Co2Pt3 (I4/mmm)

The starting structure is a calculated one from the Alexandria database (agm005529635).

PBEsol: plane-wave DFT (our DFT code), gave the structure
HSE06: hybrid DFT (our DFT code), at the PBEsol geometry
r2SCAN+SOC: meta-GGA DFT (VASP), at the PBEsol geometry
MACE-MPA-0: machine-learned potential, relaxed for itself

Computing times, on virtual CPUs of a shared AMD EPYC server
Method | k-points | One run
PBEsol (our DFT code) | 13×13×13 | 97 s on 1 CPU
r2SCAN (VASP) | 13×13×13 | not given
r2SCAN+SOC (VASP) | 13×13×13 | not given
mBEEF (VASP) | 13×13×13 | not given
HSE06 (our DFT code) | 12×12×12 | 76 s on 16 CPUs
HSE12s (our DFT code) | 12×12×12 | 82 s on 16 CPUs
MACE-MPA-0 | n/a | under 1 s on 1 CPU
PBEsol+DMFT (w2dynamics) | 14×14×14 | not given
One run is the wall time to compute the 5-atom cell from scratch, at fixed geometry with those k-points, plus any analysis of its bands, orbitals and charges, which differs between methods. DMFT's k-points and times are for primitive cells, which can have fewer atoms, and one run covers its bands and all the iterations of its loop.

HSE06 tends to make a metal's bands too wide and its moments too large, so a GGA is often nearer to measurement. The density of states is a broadened average over interpolated bands, and can be 20% or more from the value at the Fermi level itself. The spins were started parallel, and another order may lie lower.

Tetragonal, I4/mmm (No. 139), with a = 2.686 Å, c = 18.556 Å
Co 4e (0, 0, 0.4016)
Pt 2a (0, 0, 0), 4e (0, 0, 0.1931)

Property | Method and value
Formation energy (eV/atom) | PBEsol gives −0.083, MACE-MPA-0 gives −0.092
Spin moment per atom (μB) | PBEsol gives 0.98, HSE06 gives 1.06, r2SCAN+SOC gives 1.03
Volume per atom (Å³) | PBEsol gives 13.39, MACE-MPA-0 gives 13.99
Bulk modulus (GPa) | PBEsol gives 260, MACE-MPA-0 gives 247
Density of states at E_F (states/eV per atom) | PBEsol gives 0.97, HSE06 gives 0.40, r2SCAN+SOC gives 0.77
Shear modulus (GPa) | PBEsol gives 122, MACE-MPA-0 gives 104
Debye temperature from elasticity (K) | PBEsol gives 370, MACE-MPA-0 gives 345
Highest phonon at Γ (cm⁻¹) | PBEsol gives 262, MACE-MPA-0 gives 224

It has no band gap in PBEsol, and the states at the Fermi level are mainly Co d and Pt d. It has none in HSE06 or HSE12s either. Dynamical mean-field theory (PBEsol+DMFT in w2dynamics; U = 7.3 eV and J = 0.88 eV on Co d) describes the paramagnet at 600 K. Such results depend on U and J. The paramagnet is a metal whose quasiparticles are damped, so its mass enhancement is rough. It has a mass enhancement of 2.6 and unscreened d moments of up to 1.3 μB.

At 0 K, PBEsol finds no imaginary vibration at the zone centre.